Relaxed structures: SnGe7

In SnGe7, one Ge atom in 28 (site 7 of 7) was replaced by Si, P or As. All runs used one cell of 32 atoms, in which the atoms and the lattice relaxed.

Si substituting for Ge (site 7 of 7) in SnGe7 (Cm), 1 in 28, relaxed in PBEsol (GPAW):
32
Lattice="-3.2981 -4.0833 6.27 -3.2981 4.0833 6.27 -11.876 4.0833 -6.213" pbc="T T T"
Ge -12.683 4.089 -3.99
Sn -10.368 4.092 -2.785
Ge -6.807 2.042 -2.229
Ge -14.26 2.042 -0.762
Ge -14.259 6.125 -0.768
Ge -10.783 4.082 -0.223
Ge -4.453 -0.006 0.354
Ge -12.031 2.042 0.401
Ge -12.034 6.125 0.391
Ge -8.554 0 0.856
Ge -8.554 4.083 0.856
Ge -8.422 2.042 2.273
Ge -15.981 4.078 2.28
Ge -4.662 0.001 2.792
Ge -12.205 2.042 2.847
Ge -12.25 6.125 2.826
Sn -6.09 -2.042 3.449
Sn -6.094 2.042 3.456
Sn -13.666 4.074 3.485
Ge -2.517 0 4.013
Si -10.102 2.042 4.041
Ge -9.975 0.028 5.451
Ge -9.975 4.055 5.451
Ge -6.504 -2.042 6.013
Ge -6.484 2.042 6.022
Ge -14.081 4.084 6.047
Ge -7.751 0.006 6.624
Ge -4.276 -2.042 7.094
Ge -4.258 2.042 7.105
Ge -11.702 2.042 8.516
Ge -7.96 -0.001 9.062
Ge -5.816 0 10.283

P substituting for Ge (site 7 of 7) in SnGe7 (Cm), 1 in 28, relaxed in PBEsol (GPAW):
32
Lattice="-3.3044 -4.092 6.2831 -3.3044 4.092 6.2831 -11.8444 4.092 -6.1975" pbc="T T T"
Ge -12.649 4.109 -3.971
Sn -10.329 4.099 -2.758
Ge -6.8 2.046 -2.259
Ge -14.257 6.138 -0.761
Ge -14.235 2.046 -0.734
Ge -10.785 4.103 -0.206
Ge -4.439 -0.011 0.366
Ge -11.992 2.046 0.425
Ge -12.043 6.138 0.4
Ge -8.569 -0.019 0.87
Ge -8.569 4.111 0.87
Ge -8.408 2.046 2.276
Ge -15.953 4.075 2.312
Ge -4.665 0.004 2.803
Ge -12.251 6.138 2.83
Ge -12.174 2.046 2.88
Sn -6.066 -2.046 3.477
Sn -6.087 2.046 3.493
Sn -13.634 4.085 3.525
Ge -2.511 -0.003 4.022
P -10.085 2.046 4.07
Ge -9.974 0 5.484
Ge -9.974 4.092 5.484
Ge -6.514 -2.046 6.03
Ge -6.474 2.046 6.058
Ge -14.09 4.081 6.078
Ge -7.743 0.011 6.649
Ge -4.28 -2.046 7.105
Ge -4.242 2.046 7.137
Ge -11.675 2.046 8.552
Ge -7.97 -0.004 9.086
Ge -5.816 0.003 10.305

As substituting for Ge (site 7 of 7) in SnGe7 (Cm), 1 in 28, relaxed in PBEsol (GPAW):
32
Lattice="-3.3091 -4.1033 6.2974 -3.3091 4.1033 6.2974 -11.8727 4.1033 -6.2177" pbc="T T T"
Ge -12.691 4.11 -3.994
Sn -10.373 4.095 -2.779
Ge -6.813 2.052 -2.257
Ge -14.263 2.052 -0.753
Ge -14.283 6.155 -0.763
Ge -10.806 4.112 -0.217
Ge -4.436 0.003 0.383
Ge -12.024 2.052 0.4
Ge -12.06 6.155 0.4
Ge -8.587 -0.018 0.868
Ge -8.587 4.122 0.868
Ge -8.374 2.052 2.226
Ge -16.001 4.097 2.304
Ge -4.668 0 2.82
Ge -12.276 2.052 2.839
Ge -12.269 6.155 2.838
Sn -6.078 -2.052 3.486
Sn -6.084 2.052 3.491
Sn -13.682 4.112 3.518
Ge -2.515 0 4.034
As -10.106 2.052 4.082
Ge -9.983 -0.058 5.543
Ge -9.983 4.161 5.543
Ge -6.504 -2.052 6.05
Ge -6.511 2.052 6.057
Ge -14.115 4.095 6.081
Ge -7.745 -0.003 6.681
Ge -4.27 -2.052 7.127
Ge -4.271 2.052 7.135
Ge -11.697 2.052 8.571
Ge -7.977 0 9.118
Ge -5.824 0 10.331
